Relaxed structures: In3Al2As5

In In3Al2As5, one As atom in 15 (site 2 of 5) was replaced by P or Te. All runs used one cell of 30 atoms, in which the atoms and the lattice relaxed.

In3Al2As5 (Cm), relaxed in r2SCAN (VASP):
{"group": "Cm", "cell": {"a": 13.883, "b": 4.189, "c": 10.275, "beta": 119.36}, "sites": [["Al", "2a", 0.0026, 0, 0.7531], ["Al", "2a", 0.2956, 0.5, 0.9469], ["As", "2a", 0.1049, 0.5, 0.4007], ["As", "2a", 0.199, 0, 0.8152], ["As", "2a", 0.2986, 0.5, 0.1876], ["As", "2a", 0.4137, 0, 0.616], ["As", "2a", 0.484, 0.5, 0.9796], ["In", "2a", 0.0937, 0.5, 0.138], ["In", "2a", 0.207, 0, 0.5622], ["In", "2a", 0.4009, 0, 0.3508]]}

In3Al2As5 (Cm), relaxed in PBEsol (VASP):
{"group": "Cm", "cell": {"a": 13.866, "b": 4.185, "c": 10.253, "beta": 119.42}, "sites": [["Al", "2a", 0.0025, 0, 0.7528], ["Al", "2a", 0.2957, 0.5, 0.9468], ["As", "2a", 0.1048, 0.5, 0.4006], ["As", "2a", 0.1991, 0, 0.8148], ["As", "2a", 0.2986, 0.5, 0.1882], ["As", "2a", 0.4131, 0, 0.6154], ["As", "2a", 0.4846, 0.5, 0.9804], ["In", "2a", 0.0939, 0.5, 0.1382], ["In", "2a", 0.2068, 0, 0.5619], ["In", "2a", 0.4009, 0, 0.3509]]}

In3Al2As5 (Cm), relaxed in PBE+D4 (CP2K):
{"group": "Cm", "cell": {"a": 13.915, "b": 4.198, "c": 10.3, "beta": 119.35}, "sites": [["Al", "2a", 0.0027, 0, 0.753], ["Al", "2a", 0.2952, 0.5, 0.9465], ["As", "2a", 0.1053, 0.5, 0.4007], ["As", "2a", 0.1989, 0, 0.8161], ["As", "2a", 0.2986, 0.5, 0.187], ["As", "2a", 0.4143, 0, 0.6167], ["As", "2a", 0.4831, 0.5, 0.9785], ["In", "2a", 0.0934, 0.5, 0.1372], ["In", "2a", 0.2074, 0, 0.5633], ["In", "2a", 0.401, 0, 0.351]]}

P substituting for As (site 2 of 5) in In3Al2As5 (Cm), 1 in 15, relaxed in r2SCAN (VASP):
30
Lattice="6.9261 -6.2698 0.0056 6.9261 6.2698 0.0056 -5.03 0 8.9271" pbc="T T T"
As 7.064 -2.09 0.178
As 0.107 -0.006 0.181
As 7.033 2.096 0.186
Al 9.522 -2.09 0.424
Al 2.56 -0.006 0.473
Al 9.486 2.096 0.479
As 10.166 -0.004 1.64
As 3.24 2.094 1.635
As 3.248 -2.09 1.653
Al 5.664 -2.09 2.209
Al 12.569 0.008 2.222
Al 5.643 2.082 2.217
As 6.182 4.18 3.437
As 6.193 -4.174 3.453
As 6.193 -0.006 3.453
In 1.854 -2.09 3.911
In 8.794 -0.003 3.91
In 1.868 2.093 3.904
As 2.472 -4.178 5.354
As 2.472 -0.002 5.354
As 2.439 4.18 5.368
In 5.047 -4.132 5.836
In 5.047 -0.048 5.836
In 5.021 4.18 5.805
P 5.628 -2.09 7.264
As -1.299 0.009 7.251
As 5.627 2.08 7.256
In 1.291 -4.179 7.697
In 1.291 -0.001 7.697
In 1.229 4.18 7.702

P substituting for As (site 2 of 5) in In3Al2As5 (Cm), 1 in 15, relaxed in PBEsol (VASP):
30
Lattice="6.917 -6.2641 0.0037 6.917 6.2641 0.0037 -5.0258 0 8.9042" pbc="T T T"
As 7.052 -2.088 0.168
As 0.101 -0.006 0.173
As 7.018 2.094 0.177
Al 9.51 -2.088 0.416
Al 2.554 -0.007 0.471
Al 9.471 2.095 0.475
As 10.147 -0.004 1.635
As 3.23 2.092 1.631
As 3.241 -2.088 1.652
Al 5.658 -2.088 2.205
Al 12.55 0.009 2.217
Al 5.633 2.079 2.213
As 6.19 -4.17 3.45
As 6.19 -0.006 3.45
As 6.177 4.176 3.43
In 1.851 -2.088 3.903
In 8.785 -0.003 3.899
In 1.868 2.091 3.895
As 2.47 -4.174 5.339
As 2.47 -0.002 5.339
As 2.436 4.176 5.355
In 5.04 -4.126 5.821
In 5.04 -0.05 5.821
In 5.013 4.176 5.788
P 5.622 -2.088 7.236
As -1.297 0.01 7.226
As 5.62 2.078 7.229
In 1.285 -4.175 7.673
In 1.285 -0.001 7.673
In 1.22 4.176 7.679

P substituting for As (site 2 of 5) in In3Al2As5 (Cm), 1 in 15, relaxed in PBE+D4 (CP2K):
30
Lattice="6.94 -6.2823 0.006 6.94 6.2823 0.006 -5.0396 0 8.9472" pbc="T T T"
As 7.087 -2.094 0.188
As 0.113 -0.006 0.192
As 7.053 2.1 0.198
Al 9.547 -2.094 0.422
Al 2.567 -0.007 0.477
Al 9.507 2.101 0.483
As 3.262 -2.094 1.649
As 10.191 -0.005 1.634
As 3.251 2.099 1.628
Al 5.678 -2.094 2.214
Al 12.592 0.009 2.23
Al 5.652 2.085 2.224
As 6.187 4.188 3.438
As 6.201 -4.182 3.457
As 6.201 -0.006 3.457
In 1.855 -2.094 3.91
In 8.813 -0.004 3.909
In 1.873 2.098 3.903
As 2.474 -4.186 5.366
As 2.474 -0.002 5.366
As 2.436 4.188 5.383
In 5.028 4.188 5.818
In 5.058 -4.135 5.851
In 5.058 -0.053 5.851
P 5.638 -2.094 7.287
As -1.304 0.011 7.271
As 5.636 2.083 7.277
In 1.294 -4.187 7.721
In 1.294 -0.001 7.721
In 1.228 4.188 7.729

Te substituting for As (site 2 of 5) in In3Al2As5 (Cm), 1 in 15, relaxed in r2SCAN (VASP):
30
Lattice="7.01 -6.3126 -0.008 7.01 6.3126 -0.008 -5.1085 0 9.0729" pbc="T T T"
As 7.107 -2.104 0.199
As 0.142 0.025 0.214
As 7.152 2.079 0.206
Al 2.6 0.012 0.493
Al 9.61 2.092 0.485
Al 9.526 -2.104 0.647
As 3.271 -2.104 1.66
As 10.295 0.01 1.7
As 3.285 2.094 1.708
Al 5.684 -2.104 2.217
Al 12.73 -0.022 2.216
Al 5.72 2.126 2.224
As 6.26 -4.214 3.429
As 6.26 0.005 3.429
As 6.267 4.208 3.479
In 1.875 -2.104 3.932
In 8.862 0.015 3.965
In 1.852 2.09 3.973
As 2.427 -4.196 5.435
As 2.427 -0.012 5.435
As 2.504 4.208 5.396
In 5.012 -4.4 5.749
In 5.012 0.192 5.749
In 5.101 4.208 5.875
Te 5.695 -2.104 7.357
As -1.325 -0.019 7.399
As 5.685 2.123 7.391
In 1.294 -4.21 7.822
In 1.294 0.002 7.822
In 1.544 4.208 7.832

Te substituting for As (site 2 of 5) in In3Al2As5 (Cm), 1 in 15, relaxed in PBEsol (VASP):
30
Lattice="7.0008 -6.3063 -0.0102 7.0008 6.3063 -0.0102 -5.1047 0 9.0432" pbc="T T T"
As 7.091 -2.102 0.184
As 0.134 0.026 0.207
As 7.135 2.076 0.197
Al 2.593 0.013 0.489
Al 9.594 2.09 0.479
Al 9.51 -2.102 0.643
As 3.261 -2.102 1.654
As 10.277 0.012 1.696
As 3.276 2.09 1.707
Al 5.675 -2.102 2.209
Al 12.711 -0.023 2.211
Al 5.711 2.125 2.221
As 6.258 -4.208 3.42
As 6.258 0.004 3.42
As 6.263 4.204 3.476
In 1.874 -2.102 3.917
In 8.853 0.016 3.952
In 1.852 2.086 3.962
As 2.426 -4.189 5.415
As 2.426 -0.015 5.415
As 2.502 4.204 5.374
In 5.008 -4.39 5.729
In 5.008 0.186 5.729
In 5.091 4.204 5.856
Te 5.687 -2.102 7.325
As -1.321 -0.018 7.368
As 5.679 2.12 7.358
In 1.289 -4.207 7.791
In 1.289 0.003 7.791
In 1.531 4.204 7.801

Te substituting for As (site 2 of 5) in In3Al2As5 (Cm), 1 in 15, relaxed in PBE+D4 (CP2K):
30
Lattice="7.0206 -6.326 -0.0056 7.0206 6.326 -0.0056 -5.1132 0 9.0919" pbc="T T T"
As 7.124 -2.109 0.209
As 0.145 0.026 0.227
As 7.166 2.082 0.222
Al 2.605 0.014 0.497
Al 9.626 2.095 0.492
Al 9.548 -2.109 0.648
As 3.283 -2.109 1.651
As 10.317 0.011 1.7
As 3.296 2.098 1.705
Al 5.692 -2.109 2.224
Al 12.747 -0.023 2.231
Al 5.727 2.132 2.237
As 6.266 -4.222 3.431
As 6.266 0.004 3.431
As 6.272 4.217 3.489
In 1.88 -2.109 3.925
In 8.878 0.018 3.969
In 1.857 2.091 3.974
As 2.425 -4.201 5.447
As 2.425 -0.017 5.447
As 2.504 4.217 5.405
In 5.023 -4.406 5.765
In 5.023 0.189 5.765
In 5.109 4.217 5.894
Te 5.706 -2.109 7.378
As -1.326 -0.018 7.422
As 5.695 2.127 7.416
In 1.301 -4.221 7.848
In 1.301 0.003 7.848
In 1.547 4.217 7.856
